Relaxed structures: SnSiGe2

One point defect at a time was put into SnSiGe2: Ge vacancy (next to 1 Si and 3 Sn); Si-on-Ge antisite (next to 3 Si and 1 Sn); Sn vacancy. The perfect cell has 28 atoms. Its lattice was held, and the atoms relaxed.

A neutral Ge vacancy (next to 1 Si and 3 Sn) in SnSiGe2 (R3m), 28-atom cell, relaxed in PBEsol (GPAW):
{"group": "R3", "cell": {"a": 10.905, "c": 20.258}, "sites": [["Ge", "3a", 0, 0, 0.8466], ["Ge", "9b", 0.0462, 0.2351, 0.5099], ["Ge", "9b", 0.0588, 0.2507, 0.999], ["Ge", "9b", 0.1459, 0.7298, 0.3344], ["Ge", "9b", 0.1463, 0.712, 0.8467], ["Si", "3a", 0, 0, 0.2276], ["Si", "9b", 0.0491, 0.2408, 0.8797], ["Si", "9b", 0.1423, 0.7137, 0.2152], ["Sn", "3a", 0, 0, 0.7154], ["Sn", "9b", 0.0342, 0.1853, 0.3766], ["Sn", "9b", 0.1475, 0.7239, 0.7144]]}

A neutral Si-on-Ge antisite (next to 3 Si and 1 Sn) in SnSiGe2 (R3m), 28-atom cell, relaxed in PBEsol (GPAW):
{"group": "R3", "cell": {"a": 10.905, "c": 20.258}, "sites": [["Ge", "3a", 0, 0, 0.6184], ["Ge", "9b", 0.047, 0.2371, 0.2848], ["Ge", "9b", 0.0487, 0.2392, 0.7973], ["Ge", "9b", 0.1425, 0.7149, 0.1312], ["Ge", "9b", 0.1435, 0.7139, 0.6186], ["Si", "3a", 0, 0, 0.1313], ["Si", "3a", 0, 0, 0.5002], ["Si", "9b", 0.0465, 0.2339, 0.1664], ["Si", "9b", 0.1437, 0.715, 0.5002], ["Sn", "3a", 0, 0, 0.0025], ["Sn", "9b", 0.0475, 0.2384, 0.6667], ["Sn", "9b", 0.1424, 0.7138, 0.0007]]}
